Relaxed structures: MgCd2Zn3Te6

One point defect at a time was put into MgCd2Zn3Te6: Zn vacancy (site 3 of 3); Cd-on-Te antisite (site 3 of 6). The perfect cell has 24 atoms. Its lattice was held, and the atoms relaxed.

MgCd2Zn3Te6 (Pmm2), relaxed in r2SCAN+D4:
{"group": "Pmm2", "cell": {"a": 4.434, "b": 4.437, "c": 19.012}, "sites": [["Cd", "1a", 0, 0, 0.6623], ["Cd", "1a", 0, 0, 0.9975], ["Mg", "1d", 0.5, 0.5, 0.175], ["Te", "1b", 0, 0.5, 0.2626], ["Te", "1b", 0, 0.5, 0.5718], ["Te", "1b", 0, 0.5, 0.907], ["Te", "1c", 0.5, 0, 0.0883], ["Te", "1c", 0.5, 0, 0.4176], ["Te", "1c", 0.5, 0, 0.753], ["Zn", "1a", 0, 0, 0.3401], ["Zn", "1d", 0.5, 0.5, 0.4949], ["Zn", "1d", 0.5, 0.5, 0.8299]]}

A neutral Zn vacancy (site 3 of 3) in MgCd2Zn3Te6 (Pmm2), 24-atom cell, spin-polarized, relaxed in r2SCAN:
23
Lattice="4.4516 4.4554 0 4.4516 -4.4554 0 -4.4516 0 -19.0959" pbc="T T T"
Te 0 -2.227 -17.333
Te 0 2.227 -17.333
Zn 2.226 -2.228 -15.853
Zn 2.226 2.228 -15.853
Te -2.229 0 -14.355
Te 2.229 0 -14.355
Cd 0 0 -12.61
Cd 4.452 0 -12.594
Te 0 -2.22 -10.853
Te 0 2.22 -10.853
Zn 2.226 -2.228 -9.327
Zn 2.226 2.228 -9.327
Te 2.258 0 -7.891
Te 6.645 0 -7.891
Zn 0 0 -6.478
Te 4.452 -2.184 -5.134
Te 4.452 2.184 -5.134
Mg 2.226 -2.228 -3.452
Mg 2.226 2.228 -3.452
Te 2.226 0 -1.734
Te 6.677 0 -1.734
Cd 0 0 -0.001
Cd 4.452 0 -0.003

A neutral Zn vacancy (site 3 of 3) in MgCd2Zn3Te6 (Pmm2), 24-atom cell, spin-polarized, relaxed in PBEsol:
23
Lattice="4.4167 4.4208 0 4.4167 -4.4208 0 -4.4167 0 -18.9267" pbc="T T T"
Cd 4.417 0 -18.922
Te 0 -2.204 -17.184
Te 0 2.204 -17.184
Zn 2.208 -2.21 -15.706
Zn 2.208 2.21 -15.706
Te -2.217 0 -14.213
Te 2.217 0 -14.213
Cd 0 0 -12.49
Cd 4.417 0 -12.456
Te 0 -2.196 -10.733
Te 0 2.196 -10.733
Zn 2.208 -2.21 -9.219
Zn 2.208 2.21 -9.219
Te 2.275 0 -7.776
Te 6.559 0 -7.776
Zn 0 0 -6.387
Te 4.417 -2.088 -5.18
Te 4.417 2.088 -5.18
Mg 2.208 -2.21 -3.461
Mg 2.208 2.21 -3.461
Te 2.2 0 -1.728
Te 6.634 0 -1.728
Cd 4.417 0 -0.019

A neutral Zn vacancy (site 3 of 3) in MgCd2Zn3Te6 (Pmm2), 24-atom cell, spin-polarized, relaxed in r2SCAN+D4:
23
Lattice="4.4336 4.4373 0 4.4336 -4.4373 0 -4.4336 0 -19.0122" pbc="T T T"
Te 0 -2.216 -17.258
Te 0 2.216 -17.258
Zn 2.217 -2.219 -15.782
Zn 2.217 2.219 -15.782
Te -2.223 0 -14.289
Te 2.223 0 -14.289
Cd 0 0 -12.553
Cd 4.434 0 -12.528
Te 0 -2.208 -10.794
Te 0 2.208 -10.794
Zn 2.217 -2.219 -9.275
Zn 2.217 2.219 -9.275
Te 2.267 0 -7.839
Te 6.6 0 -7.839
Zn 0 0 -6.449
Te 4.434 -2.153 -5.133
Te 4.434 2.153 -5.133
Mg 2.217 -2.219 -3.45
Mg 2.217 2.219 -3.45
Te 2.214 0 -1.737
Te 6.654 0 -1.737
Cd 0 0 -0.002
Cd 4.434 0 -0.012

A neutral Cd-on-Te antisite (site 3 of 6) in MgCd2Zn3Te6 (Pmm2), 24-atom cell, relaxed in r2SCAN:
24
Lattice="4.4516 4.4554 0 4.4516 -4.4554 0 -4.4516 0 -19.0959" pbc="T T T"
Cd -0.006 0 -19.055
Cd 4.457 0 -19.055
Te 0 -2.228 -17.322
Te 0 2.228 -17.322
Zn 2.226 -2.221 -15.845
Zn 2.226 2.221 -15.845
Te -2.226 0 -14.383
Te 2.226 0 -14.356
Cd -0.012 0 -12.628
Cd 4.463 0 -12.628
Te 0 -2.228 -10.871
Te 0 2.228 -10.871
Zn 2.226 -2.175 -9.412
Zn 2.226 2.175 -9.412
Te 2.226 0 -7.969
Cd 6.677 0 -7.987
Zn 0.047 0 -6.527
Zn 4.405 0 -6.527
Te 4.452 -2.228 -5.057
Te 4.452 2.228 -5.057
Mg 2.226 -2.233 -3.361
Mg 2.226 2.233 -3.361
Te 2.226 0 -1.707
Te 6.677 0 -1.691

A neutral Cd-on-Te antisite (site 3 of 6) in MgCd2Zn3Te6 (Pmm2), 24-atom cell, relaxed in PBEsol:
24
Lattice="4.4167 4.4208 0 4.4167 -4.4208 0 -4.4167 0 -18.9267" pbc="T T T"
Cd -0.006 0 -18.872
Cd 4.423 0 -18.872
Te 0 -2.21 -17.16
Te 0 2.21 -17.16
Zn 2.208 -2.205 -15.697
Zn 2.208 2.205 -15.697
Te -2.208 0 -14.246
Te 2.208 0 -14.222
Cd -0.009 0 -12.515
Cd 4.426 0 -12.515
Te 0 -2.21 -10.779
Te 0 2.21 -10.779
Zn 2.208 -2.161 -9.339
Zn 2.208 2.161 -9.339
Te 2.208 0 -7.91
Cd 6.625 0 -7.927
Zn 0.041 0 -6.484
Zn 4.376 0 -6.484
Te 4.417 -2.21 -5.034
Te 4.417 2.21 -5.034
Mg 2.208 -2.217 -3.33
Mg 2.208 2.217 -3.33
Te 2.208 0 -1.67
Te 6.625 0 -1.653

A neutral Cd-on-Te antisite (site 3 of 6) in MgCd2Zn3Te6 (Pmm2), 24-atom cell, relaxed in r2SCAN+D4:
24
Lattice="4.4336 4.4373 0 4.4336 -4.4373 0 -4.4336 0 -19.0122" pbc="T T T"
Cd -0.005 0 -18.972
Cd 4.438 0 -18.972
Te 0 -2.219 -17.244
Te 0 2.219 -17.244
Zn 2.217 -2.212 -15.773
Zn 2.217 2.212 -15.773
Te -2.217 0 -14.317
Te 2.217 0 -14.291
Cd -0.011 0 -12.569
Cd 4.444 0 -12.569
Te 0 -2.219 -10.82
Te 0 2.219 -10.82
Zn 2.217 -2.168 -9.365
Zn 2.217 2.168 -9.365
Cd 6.65 0 -7.954
Te 2.217 0 -7.934
Zn 0.043 0 -6.506
Zn 4.391 0 -6.506
Te 4.434 -2.219 -5.038
Te 4.434 2.219 -5.038
Mg 2.217 -2.223 -3.35
Mg 2.217 2.223 -3.35
Te 2.217 0 -1.701
Te 6.65 0 -1.687
